Relaxed structures: TiIrO4

One point defect at a time was put into TiIrO4: O vacancy (next to 1 Ir and 2 Ti); Ir vacancy; Ti-on-Ir antisite. The perfect cell has 24 atoms. Its lattice was held, and the atoms relaxed.

A neutral O vacancy (next to 1 Ir and 2 Ti) in TiIrO4 (Cmmm), 24-atom cell, relaxed in PBEsol (Quantum ESPRESSO):
{"group": "Imm2", "cell": {"a": 6.449, "b": 12.239, "c": 6.413}, "sites": [["Ir", "2a", 0, 0, 0.9486], ["Ir", "2b", 0, 0.5, 0.0045], ["Ir", "4d", 0, 0.2495, 0.0004], ["O", "2a", 0, 0, 0.3871], ["O", "2b", 0, 0.5, 0.3098], ["O", "2b", 0, 0.5, 0.6966], ["O", "4d", 0, 0.2476, 0.3077], ["O", "4d", 0, 0.258, 0.6965], ["O", "8e", 0.1915, 0.1224, 0.9783], ["O", "8e", 0.1946, 0.3745, 0.0093], ["Ti", "4d", 0, 0.1354, 0.499], ["Ti", "4d", 0, 0.3783, 0.5016]]}

A neutral Ir vacancy in TiIrO4 (Cmmm), 24-atom cell, relaxed in PBEsol (Quantum ESPRESSO):
{"group": "Immm", "cell": {"a": 6.413, "b": 6.449, "c": 12.239}, "sites": [["Ir", "2d", 0, 0.5, 0], ["Ir", "4j", 0, 0.5, 0.2559], ["O", "4e", 0.1901, 0, 0], ["O", "4f", 0.1959, 0, 0.5], ["O", "8l", 0, 0.2881, 0.3563], ["O", "8l", 0, 0.3113, 0.1277], ["O", "8m", 0.1978, 0, 0.2468], ["Ti", "4i", 0, 0, 0.1113], ["Ti", "4i", 0, 0, 0.3722]]}

A neutral Ti-on-Ir antisite in TiIrO4 (Cmmm), 24-atom cell, relaxed in PBEsol (Quantum ESPRESSO):
{"group": "Immm", "cell": {"a": 6.413, "b": 6.449, "c": 12.239}, "sites": [["Ir", "2c", 0, 0, 0.5], ["Ir", "4i", 0, 0, 0.2469], ["O", "4e", 0.1937, 0.5, 0.5], ["O", "4f", 0.1936, 0.5, 0], ["O", "8l", 0, 0.1911, 0.3737], ["O", "8l", 0, 0.1986, 0.1212], ["O", "8m", 0.1928, 0.5, 0.2524], ["Ti", "2a", 0, 0, 0], ["Ti", "4j", 0, 0.5, 0.1262], ["Ti", "4j", 0, 0.5, 0.3769]]}
